Magnetic moments of Tl5CrO4 (Pmmn)

The starting structure is that of Na5InO4 (Pmmn), with In replaced by Cr, and Na replaced by Tl.

Method
VASP relaxed the atoms and the lattice in PBE+U, with PBE PAW potentials (O, Cr_pv, Tl_d), a 520 eV cutoff, Gaussian smearing of 0.05 eV, U = 3.7 eV on Cr d and 3×3×3 k-points along the computed cell's own vectors. r2SCAN was run once at that geometry, with no U, from the same starting spins. Its potential for Cr has the 3p shell in the core. The spins are collinear and spin–orbit coupling is left out, so no moment has an orbital part. An atom's moment is the part within a sphere round it, so the atoms' moments needn't add up to the cell's. In a test, such moments on V to Ni lay typically 0.2 to 0.4 μB from measured ordered moments. In a test, a search of spin orders like the one below ended with antiparallel spins for three in four known antiferromagnets, and with parallel ones for seven in eight ferromagnets.

Computing times, on virtual CPUs of a shared server
Method | k-points | Work | Runs | Total CPU time
PBE+U (VASP) | 3×3×3 | 1 cell of 20 atoms, relaxed | 10 | 4.8 h
r2SCAN (VASP) | 3×3×3 | 1 cell of 20 atoms, fixed geometry | 1 | 61 min
A total includes any relaxation, mostly from another method's geometry, and further runs for band edges, spin states, other properties or references, whose cells and meshes can differ.

A machine-learned potential finds that the relaxed structure, once disturbed, distorts and gains about 18 meV per atom or more. The atoms moved far, or the cell changed much in shape, as it relaxed. So its bonds may not be those of the starting structure. In a metal, r2SCAN tends to overstate moments. The PBE+U formation energy is against the pure elements, each relaxed by the same method but with no U on Cr. It includes the fitted corrections of Wang et al. (2021) that the Materials Project uses: −0.687 eV for each O and −1.999 eV for each Cr. In a test on known compounds, such values lay typically 0.05 eV per atom from measured enthalpies, and over 0.18 in one case of ten. It doesn't show whether the crystal is stable against other compounds.

Structure
The crystal is orthorhombic (Pmmn). Its 20-atom cell in JSON:
{"lattice_angstrom": [[7.5368, 0.0, 0.0], [0.0, 7.3334, 0.0], [0.0, 0.0, 9.3804]], "species": ["O", "O", "O", "O", "O", "O", "O", "O", "Cr", "Cr", "Tl", "Tl", "Tl", "Tl", "Tl", "Tl", "Tl", "Tl", "Tl", "Tl"], "fractional": [[0.0, 0.1975, 0.8829], [0.0, 0.8025, 0.8829], [0.8075, 0.0, 0.1134], [0.1925, 0.0, 0.1134], [0.3075, 0.5, 0.8866], [0.6925, 0.5, 0.8866], [0.5, 0.3025, 0.1171], [0.5, 0.6975, 0.1171], [0.0, 0.0, 0.9993], [0.5, 0.5, 0.0007], [0.7402, 0.7576, 0.2909], [0.2402, 0.7424, 0.7091], [0.0, 0.5, 0.0281], [0.5, 0.0, 0.9719], [0.2598, 0.7576, 0.2909], [0.7402, 0.2424, 0.2909], [0.7598, 0.7424, 0.7091], [0.2402, 0.2576, 0.7091], [0.7598, 0.2576, 0.7091], [0.2598, 0.2424, 0.2909]]}

Spin moments in μB, in the same order of atoms:
PBE+U: −0.03 −0.03 −0.03 −0.03 0.03 0.03 0.03 0.03 2.01 −2.01 0.00 0.00 0.00 0.00 0.00 0.00 0.00 0.00 0.00 0.00
r2SCAN: −0.01 −0.01 −0.01 −0.01 0.01 0.01 0.01 0.01 1.85 −1.85 0.00 0.00 0.00 0.00 0.00 0.00 0.00 0.00 0.00 0.00

Results
Property | Method and value
Net spin moment of the 20-atom cell | PBE+U gives 0.00 μB, r2SCAN gives 0.00 μB
Formation energy | PBE+U gives −1.073 eV/atom
Volume | PBE+U gives 25.92 Å³ per atom

In PBE+U the state given has antiparallel spins that cancel, and no gap or one of under 0.1 eV. Its spins started with sizes of 4 μB on Cr. The crystal was first relaxed from a start with parallel spins, and one other pattern of signs was then tried at that geometry. That lay 3 meV per atom of Cr below the first state, so it was relaxed in its turn and is the one given. The first had parallel spins, with a net moment of 3.97 μB for this cell. So small a difference leaves the true order open. The relaxation kept the symmetry of the atoms and their starting spins. Any distortions of under 0.02 Å were then averaged out.